Relaxed structures: Cu4SbAs

Biaxial strain was applied to Cu4SbAs in the (001) plane. Positive strain is tensile. The atoms and the rest of the lattice relaxed, so that the only stress is the imposed one.

Cu4SbAs (P4mm), relaxed in LAK (VASP):
{"group": "P4mm", "cell": {"a": 3.987, "c": 6.053}, "sites": [["As", "1a", 0, 0, 0.7189], ["Cu", "1a", 0, 0, 0.2962], ["Cu", "1b", 0.5, 0.5, 0.7223], ["Cu", "2c", 0, 0.5, 0.9851], ["Sb", "1b", 0.5, 0.5, 0.2925]]}

Cu4SbAs (P4mm), +0.75% biaxial strain in the (001) plane, relaxed in PBE (Quantum ESPRESSO) (doubtful):
{"group": "P4mm", "cell": {"a": 3.963, "c": 6.0}, "sites": [["As", "1a", 0, 0, 0.7107], ["Cu", "1a", 0, 0, 0.2845], ["Cu", "1b", 0.5, 0.5, 0.7263], ["Cu", "2c", 0, 0.5, 0.9894], ["Sb", "1b", 0.5, 0.5, 0.2997]]}

Cu4SbAs (P4mm), +1.5% biaxial strain in the (001) plane, relaxed in PBE (Quantum ESPRESSO) (doubtful):
{"group": "P4mm", "cell": {"a": 3.993, "c": 5.959}, "sites": [["As", "1a", 0, 0, 0.7117], ["Cu", "1a", 0, 0, 0.2841], ["Cu", "1b", 0.5, 0.5, 0.7276], ["Cu", "2c", 0, 0.5, 0.9891], ["Sb", "1b", 0.5, 0.5, 0.2984]]}

Cu4SbAs (P4mm), +2.25% biaxial strain in the (001) plane, relaxed in PBE (Quantum ESPRESSO) (doubtful):
{"group": "P4mm", "cell": {"a": 4.022, "c": 5.918}, "sites": [["As", "1a", 0, 0, 0.7128], ["Cu", "1a", 0, 0, 0.2834], ["Cu", "1b", 0.5, 0.5, 0.729], ["Cu", "2c", 0, 0.5, 0.9889], ["Sb", "1b", 0.5, 0.5, 0.2971]]}

Cu4SbAs (P4mm), +2.25% biaxial strain in the (001) plane, relaxed in LAK (VASP):
{"group": "P4mm", "cell": {"a": 4.075, "c": 5.944}, "sites": [["As", "1a", 0, 0, 0.7216], ["Cu", "1a", 0, 0, 0.2951], ["Cu", "1b", 0.5, 0.5, 0.7238], ["Cu", "2c", 0, 0.5, 0.9854], ["Sb", "1b", 0.5, 0.5, 0.2886]]}

Cu4SbAs (P4mm), +2.25% biaxial strain in the (001) plane, other dimensions held, relaxed in PBE (Quantum ESPRESSO) (doubtful):
{"group": "P4mm", "cell": {"a": 4.022, "c": 6.036}, "sites": [["As", "1a", 0, 0, 0.7135], ["Cu", "1a", 0, 0, 0.283], ["Cu", "1b", 0.5, 0.5, 0.7278], ["Cu", "2c", 0, 0.5, 0.9889], ["Sb", "1b", 0.5, 0.5, 0.2978]]}
